Crystal record: RbKBa3Sr3 (Pm)

RbKBa3Sr3 was built from KBa3 (P63/mmc) by replacing 50% of the K by Rb in an ordered pattern, then replacing 50% of the Ba by Sr in an ordered pattern.

Our DFT code relaxed the cell in r2SCAN, with our DFT code's soft PAW datasets, plane waves to 500 eV, Gaussian smearing of 0.1 eV. A copy was also relaxed with PBEsol (our DFT code).

Computing times, on virtual CPUs of a shared Intel Xeon (Granite Rapids) server
Method | k-points | One run
r2SCAN (our DFT code) | 5×5×5 | 2.7 min on 2 CPUs
r2SCAN (VASP) | 5×5×5 | not given
PBEsol (our DFT code) | 5×5×5 | 95 s on 1 CPU
r2SCAN+D4 (VASP) | 5×5×5 | not given
One run is the wall time to compute the 8-atom cell from scratch, at fixed geometry with those k-points, plus any analysis of its bands, orbitals and charges, which differs between methods.

The density of states is a broadened average over interpolated bands, and can be 20% or more from the value at the Fermi level itself.

The crystal is monoclinic, Pm (No. 6), with a = 9.062 Å, b = 7.442 Å, c = 9.072 Å, β = 119.9°. Its sites are Rb 1a (0.669, 0, 0.332); K 1b (0.330, 1/2, 0.666); Sr 1b (0.843, 1/2, 0.164), 1a (0.161, 0, 0.325), 1a (0.161, 0, 0.839); Ba 1a (0.674, 0, 0.839), 1b (0.838, 1/2, 0.675), 1b (0.323, 1/2, 0.162).

In r2SCAN it is unstable against its elements.

Property | Method and value
Formation energy (eV/atom) | r2SCAN gives 0.122, PBEsol gives 0.118
Volume per atom (Å³) | r2SCAN gives 66.28, PBEsol gives 59.98
Density of states within 0.4 eV of E_F (states/eV per atom) | r2SCAN gives 1.35, PBEsol gives 1.39

It has no band gap in r2SCAN, and the states at the Fermi level are mainly Ba d and Sr d. Local-orbital LDA in the program SIESTA has no result, as it relaxes the crystal to another structure. The machine-learned potential PET-OMat-S has no result, as it relaxes the crystal to another structure.